Relaxed structures from a DFT study of Co on Ga's site in GaAs (F-43m)

They can include metastable forms, forms that only their symmetry keeps from distorting, and reference structures, such as a clean host or a free molecule. Many lattices were held, and may come from another functional.

A supercell with the defect (32 As, 1 Co and 31 Ga atoms, charge -1, net moment 3 μB), relaxed in r2SCAN:
64
Lattice="0 11.3437 0 -11.3437 0 0 0 0 11.3437" pbc="T T T"
Ga -5.672 0 0
Co 0 0 0
Ga -8.528 2.815 0.026
Ga -5.672 5.672 0
Ga 0 5.672 0
Ga -2.815 8.528 0.026
As -9.969 1.374 1.374
As -4.245 1.416 1.416
As -1.416 4.245 1.416
As -7.091 4.253 1.416
As -9.927 7.099 1.416
As -4.253 7.091 1.416
As -7.099 9.928 1.416
As -1.374 9.969 1.374
Ga -8.528 0.026 2.815
Ga -11.317 2.815 2.815
Ga -5.669 2.831 2.831
Ga -8.512 5.674 2.831
Ga -2.831 5.669 2.831
Ga -5.674 8.512 2.831
Ga -0.026 8.528 2.815
Ga -2.815 11.317 2.815
As -1.416 1.416 4.245
As -9.927 9.927 4.245
As -7.09 1.416 4.253
As -9.927 4.253 4.253
As -4.252 4.252 4.252
As -7.091 7.091 4.252
As -1.416 7.09 4.253
As -4.253 9.927 4.253
Ga -5.672 0 5.672
Ga 0 0 5.672
Ga -8.512 2.831 5.674
Ga -2.831 2.831 5.669
Ga -5.672 5.672 5.672
Ga 0 5.672 5.672
Ga -8.512 8.512 5.67
Ga -2.831 8.512 5.674
As -9.928 1.416 7.099
As -4.253 1.416 7.091
As -7.091 4.252 7.091
As -1.416 4.253 7.091
As -9.928 7.09 7.091
As -4.252 7.091 7.091
As -7.091 9.927 7.091
As -1.416 9.928 7.099
Ga -2.815 0.026 8.528
Ga -5.674 2.831 8.513
Ga -0.026 2.815 8.528
Ga -8.512 5.669 8.513
Ga -2.831 5.674 8.513
Ga -11.317 8.528 8.528
Ga -5.669 8.512 8.513
Ga -8.528 11.317 8.528
As -7.099 1.416 9.928
As -9.928 4.245 9.928
As -4.253 4.253 9.928
As -7.091 7.09 9.928
As -1.416 7.099 9.928
As -4.245 9.928 9.928
As -1.374 1.374 9.97
As -9.969 9.969 9.969
Ga -2.815 2.815 11.317
Ga -8.528 8.528 11.317

A supercell with the defect (108 As, 1 Co and 107 Ga atoms, charge -1, net moment 3 μB), relaxed in r2SCAN:
216
Lattice="0 17.0155 0 -17.0155 0 0 0 0 17.0155" pbc="T T T"
Ga -11.356 0 0
Ga -5.659 0.001 -0.001
Ga -14.203 2.813 0.03
Ga -8.508 2.833 0
Ga -11.346 5.669 0.003
Ga 0 5.66 0
Ga -14.182 8.508 0
Ga -8.507 8.508 0.001
Ga -2.833 8.508 0
Ga -5.668 11.347 0.002
Ga 0.001 11.357 -0.001
Ga -8.507 14.183 0
Ga -2.811 14.205 0.028
As -15.642 1.373 1.376
As -9.929 1.417 1.417
As -4.241 1.416 1.416
As -1.416 4.241 1.416
As -12.764 4.252 1.416
As -7.088 4.252 1.418
As -15.599 7.086 1.417
As -9.926 7.09 1.418
As -4.252 7.088 1.418
As -12.764 9.927 1.418
As -7.089 9.926 1.417
As -1.417 9.929 1.417
As -15.6 12.775 1.416
As -9.928 12.764 1.418
As -4.251 12.765 1.414
As -12.775 15.599 1.416
As -7.087 15.599 1.417
As -1.37 15.646 1.369
Ga -14.202 0.028 2.814
Ga -8.507 0 2.833
Ga -16.988 2.814 2.814
Ga -11.348 2.836 2.836
Ga -5.662 2.828 2.828
Ga -14.179 5.668 2.836
Ga -8.507 5.67 2.834
Ga -2.828 5.663 2.828
Ga -11.345 8.509 2.834
Ga -5.669 8.508 2.834
Ga 0 8.508 2.833
Ga -8.508 11.346 2.834
Ga -2.835 11.349 2.835
Ga -14.187 11.353 2.828
Ga -11.352 14.187 2.828
Ga -5.666 14.18 2.835
Ga -0.028 14.205 2.811
Ga -2.811 16.987 2.811
As -1.416 1.416 4.241
As -15.6 15.599 4.241
As -12.764 1.416 4.253
As -7.088 1.418 4.252
As -15.6 4.252 4.253
As -9.925 4.253 4.254
As -4.251 4.251 4.251
As -12.762 7.09 4.254
As -7.089 7.089 4.253
As -1.418 7.088 4.252
As -15.598 9.928 4.252
As -9.926 9.927 4.253
As -4.253 9.926 4.253
As -12.764 12.764 4.251
As -7.089 12.763 4.253
As -1.414 12.765 4.251
As -9.928 15.598 4.252
As -4.251 15.601 4.251
Ga -11.346 0.002 5.669
Ga 0.001 0.001 5.659
Ga -14.179 2.836 5.669
Ga -8.506 2.834 5.67
Ga -2.828 2.828 5.662
Ga -17.014 5.67 5.669
Ga -11.344 5.671 5.671
Ga -5.668 5.669 5.668
Ga -14.181 8.509 5.67
Ga -8.507 8.508 5.67
Ga -2.834 8.508 5.669
Ga -11.346 11.347 5.668
Ga -5.67 11.345 5.67
Ga -0.002 11.347 5.668
Ga -14.187 14.187 5.662
Ga -8.508 14.181 5.669
Ga -2.835 14.18 5.666
Ga -5.668 17.013 5.668
As -15.599 1.417 7.088
As -9.926 1.418 7.09
As -4.252 1.418 7.088
As -12.762 4.253 7.091
As -7.089 4.253 7.089
As -1.418 4.252 7.088
As -15.598 7.09 7.09
As -9.926 7.09 7.09
As -4.253 7.089 7.089
As -12.762 9.926 7.089
As -7.089 9.926 7.089
As -1.417 9.926 7.089
As -15.598 12.764 7.088
As -9.926 12.762 7.089
As -4.253 12.763 7.089
As -12.764 15.597 7.088
As -7.089 15.598 7.089
As -1.417 15.599 7.087
Ga -14.182 0 8.508
Ga -8.507 -0.001 8.507
Ga -2.833 0 8.507
Ga -11.346 2.834 8.51
Ga -5.67 2.834 8.506
Ga 0 2.833 8.508
Ga -14.182 5.669 8.51
Ga -8.508 5.67 8.508
Ga -2.834 5.67 8.507
Ga -11.345 8.508 8.508
Ga -5.67 8.508 8.507
Ga -0.001 8.508 8.507
Ga -14.181 11.346 8.506
Ga -8.507 11.345 8.507
Ga -2.834 11.346 8.508
Ga -11.345 14.181 8.507
Ga -5.669 14.181 8.508
Ga 0 14.183 8.507
As -12.765 1.417 9.929
As -7.09 1.418 9.926
As -1.417 1.417 9.929
As -15.598 4.251 9.929
As -9.927 4.253 9.927
As -4.254 4.253 9.925
As -12.763 7.088 9.927
As -7.09 7.09 9.926
As -1.418 7.09 9.926
As -15.598 9.925 9.926
As -9.926 9.925 9.926
As -4.253 9.927 9.926
As -12.762 12.762 9.925
As -7.089 12.762 9.926
As -1.418 12.764 9.928
As -15.599 15.598 9.929
As -9.926 15.598 9.926
As -4.252 15.598 9.928
Ga -5.669 0.002 11.346
Ga -8.51 2.834 11.346
Ga -2.836 2.836 11.348
Ga -11.348 5.668 11.348
Ga -5.671 5.671 11.344
Ga -0.003 5.669 11.346
Ga -14.182 8.506 11.346
Ga -8.508 8.508 11.345
Ga -2.834 8.509 11.345
Ga -17.014 11.346 11.346
Ga -11.344 11.344 11.344
Ga -5.668 11.347 11.346
Ga -14.179 14.179 11.348
Ga -8.507 14.181 11.345
Ga -11.346 17.013 11.346
Ga 0 0 11.356
Ga -14.188 2.827 11.354
Ga -2.828 14.187 11.352
As -15.601 1.415 12.776
As -9.929 1.417 12.764
As -4.253 1.416 12.764
As -12.765 4.25 12.765
As -7.091 4.253 12.762
As -1.416 4.252 12.764
As -15.598 7.087 12.764
As -9.927 7.088 12.763
As -4.254 7.09 12.762
As -12.762 9.924 12.762
As -7.089 9.926 12.762
As -1.418 9.927 12.764
As -15.6 12.762 12.764
As -9.925 12.762 12.762
As -4.251 12.764 12.764
As -12.764 15.599 12.764
As -7.088 15.597 12.764
As -1.416 15.599 12.775
Ga -8.508 0 14.182
Ga -2.814 0.028 14.202
Ga -11.354 2.827 14.188
Ga -5.669 2.836 14.179
Ga -0.03 2.813 14.203
Ga -14.188 5.661 14.188
Ga -8.51 5.669 14.182
Ga -2.836 5.668 14.179
Ga -11.346 8.506 14.182
Ga -5.67 8.509 14.181
Ga 0 8.508 14.182
Ga -14.179 11.347 14.179
Ga -8.506 11.346 14.181
Ga -2.828 11.353 14.187
Ga -16.988 14.202 14.202
Ga -11.348 14.179 14.179
Ga -5.662 14.187 14.187
Ga -14.203 16.985 14.203
As -12.776 1.415 15.601
As -7.088 1.417 15.599
As -1.376 1.373 15.642
As -15.601 4.239 15.601
As -9.929 4.251 15.598
As -4.253 4.252 15.6
As -12.765 7.087 15.598
As -7.09 7.09 15.598
As -1.417 7.086 15.599
As -15.599 9.928 15.599
As -9.926 9.925 15.598
As -4.252 9.928 15.598
As -12.764 12.762 15.6
As -7.088 12.764 15.598
As -1.416 12.775 15.6
As -15.642 15.64 15.642
As -9.929 15.598 15.599
As -4.241 15.599 15.6
Co -17.011 0.004 17.011
Ga -2.814 2.814 16.988
Ga -5.669 5.67 17.014
Ga -11.346 11.346 17.014
Ga -14.202 14.202 16.988

A supercell with the defect (32 As, 1 Co and 31 Ga atoms, charge -1, net moment 3 μB), relaxed in HSE06 with r2SCAN's correction to the forces for the k-mesh:
64
Lattice="0 11.3332 0 -11.3332 0 0 0 0 11.3332" pbc="T T T"
Ga -5.667 -0.001 0.001
Ga -8.514 2.819 0.025
Ga -0.001 5.667 0.001
Ga -2.823 8.511 0.026
Co -0.006 11.327 0.006
As -9.937 1.396 1.393
As -4.24 1.416 1.414
As -1.414 4.241 1.414
As -7.08 4.253 1.414
As -9.918 7.093 1.414
As -4.254 7.08 1.416
As -7.092 9.919 1.414
As -1.402 9.931 1.402
Ga -8.514 0.028 2.819
Ga -11.305 2.819 2.819
Ga -5.664 2.829 2.828
Ga -8.505 5.669 2.828
Ga -2.829 5.663 2.829
Ga -5.671 8.504 2.829
Ga -0.026 8.511 2.823
Ga -2.823 11.307 2.823
As -1.414 1.416 4.24
As -4.248 4.248 4.248
As -7.085 7.085 4.248
As -9.918 9.919 4.24
As -7.081 1.416 4.251
As -9.917 4.253 4.251
As -1.416 7.08 4.254
As -4.253 9.917 4.253
Ga -5.667 0.002 5.667
Ga -0.001 -0.001 5.667
Ga -8.504 2.829 5.668
Ga -2.828 2.829 5.664
Ga -11.331 5.666 5.667
Ga -5.667 5.667 5.667
Ga -8.505 8.505 5.664
Ga -2.829 8.504 5.671
As -9.918 1.416 7.091
As -4.251 1.416 7.081
As -7.084 4.249 7.084
As -1.414 4.253 7.08
As -9.917 7.082 7.081
As -4.248 7.085 7.085
As -7.08 9.919 7.08
As -1.414 9.919 7.092
Ga -2.819 0.028 8.514
Ga -5.669 2.829 8.504
Ga -0.025 2.819 8.514
Ga -8.504 5.665 8.504
Ga -2.828 5.669 8.505
Ga -11.305 8.514 8.514
Ga -5.664 8.505 8.505
Ga -8.514 11.308 8.514
As -7.091 1.416 9.918
As -1.394 1.396 9.937
As -9.918 4.243 9.918
As -4.251 4.253 9.917
As -7.081 7.082 9.917
As -1.414 7.093 9.918
As -9.937 9.94 9.937
As -4.24 9.919 9.918
Ga -2.819 2.819 11.305
Ga -5.667 5.666 11.331
Ga -8.514 8.515 11.305

A supercell with the defect (32 As, 1 Co and 31 Ga atoms, charge -1, net moment 3 μB), relaxed in PBEsol with r2SCAN's correction to the forces for the k-mesh:
64
Lattice="0 11.3667 0 -11.3667 0 0 0 0 11.3667" pbc="T T T"
Ga -5.684 0.001 -0.001
Ga -8.557 2.81 0.031
Ga -5.684 5.683 0.004
Ga 0.001 5.683 -0.001
Ga -2.81 8.557 0.024
As -10.025 1.342 1.346
As -1.337 10.03 1.337
As -4.252 1.42 1.418
As -7.11 4.256 1.419
As -1.418 4.254 1.418
As -9.946 7.115 1.418
As -4.255 7.112 1.415
As -7.113 9.949 1.418
Ga -8.553 0.026 2.813
Ga -11.34 2.814 2.813
Ga -5.682 2.836 2.838
Ga -8.531 5.685 2.838
Ga -2.836 5.683 2.836
Ga -5.684 8.53 2.836
Ga -0.024 8.557 2.81
Ga -2.81 11.342 2.81
As -7.109 1.418 4.259
As -1.418 1.42 4.252
As -9.948 4.258 4.259
As -4.26 4.263 4.26
As -7.104 7.107 4.26
As -1.415 7.112 4.255
As -9.946 9.949 4.252
As -4.254 9.951 4.254
Ga 0.001 0.001 5.683
Ga -8.532 2.835 5.688
Ga -2.838 2.836 5.682
Ga -5.684 5.683 5.684
Ga -0.004 5.683 5.684
Ga -8.531 8.528 5.682
Ga -2.837 8.53 5.684
Ga -5.684 11.362 5.684
As -9.949 1.418 7.117
As -4.259 1.418 7.109
As -7.105 4.261 7.105
As -1.419 4.256 7.11
As -9.948 7.107 7.109
As -4.26 7.107 7.104
As -7.11 9.948 7.11
As -1.418 9.949 7.113
Ga -5.688 2.835 8.532
Ga -8.532 5.678 8.532
Ga -2.838 5.685 8.531
Ga -5.682 8.528 8.531
Ga -2.813 0.026 8.553
Ga -0.031 2.81 8.557
Ga -11.341 8.553 8.553
Ga -8.557 11.336 8.557
As -7.117 1.418 9.949
As -9.949 4.25 9.949
As -4.259 4.258 9.948
As -7.109 7.107 9.948
As -1.418 7.115 9.947
As -4.252 9.949 9.946
As -1.346 1.342 10.025
As -10.025 10.021 10.025
Ga -2.813 2.814 11.34
Ga -8.553 8.554 11.341
Co -11.364 0.002 11.364
